Hg2SSe (P4/nmm)

Hg2SSe was derived from Pb2SSe (Pmn21; itself made from GeSe by substitution) by replacing Pb by Hg.

Method
PBEsol: plane-wave DFT (VASP), gave the structure
SevenNet-l3i5: machine-learned potential, relaxed for itself

Computing times, on virtual CPUs of a shared server
Method | k-points | One run
PBEsol (VASP) | 9×3×9 | 2.2 min on 1 CPU
SevenNet-l3i5 | n/a | under 1 s on 1 CPU
One run is the wall time to compute the 8-atom cell from scratch, at fixed geometry with those k-points, plus any analysis of its bands, orbitals and charges, which differs between methods.

A machine-learned potential finds that this structure, once disturbed, distorts and gains at least 123 meV per atom. The density of states is a broadened average over interpolated bands, and can be 20% or more from the value at the Fermi level itself. The formation energy's elemental references include the S8 molecule.

Properties
Property | PBEsol | SevenNet-l3i5
Formation energy (eV/atom) | −0.073 | −0.006
Volume per atom (Å³) | 21.71 | 23.29
Bulk modulus (GPa) | n/a | 52
Density of states at E_F (states/eV per atom) | 0.51 | n/a

It has no band gap in PBEsol, and the states at the Fermi level are mainly S p, Se p and Hg d. In GPAW, PBEsol gives a formation energy of −0.115 eV/atom.

Stability
At 0 K, SevenNet-l3i5 finds it unstable, with imaginary vibration in a supercell of 32 atoms (down to 101i cm⁻¹).

Structure
The crystal is tetragonal (P4/nmm). Its primitive cell in fractional coordinates:
a, b, c = 3.946, 11.157, 3.946 Å; α, β, γ = 90°, 90°, 90°
S 0.5 0.6186 0.75
S 0 0.3814 0.25
Se 0 0.8684 0.25
Se 0.5 0.1316 0.75
Hg 0 0.6183 0.25
Hg 0.5 0.8676 0.75
Hg 0.5 0.3817 0.75
Hg 0 0.1324 0.25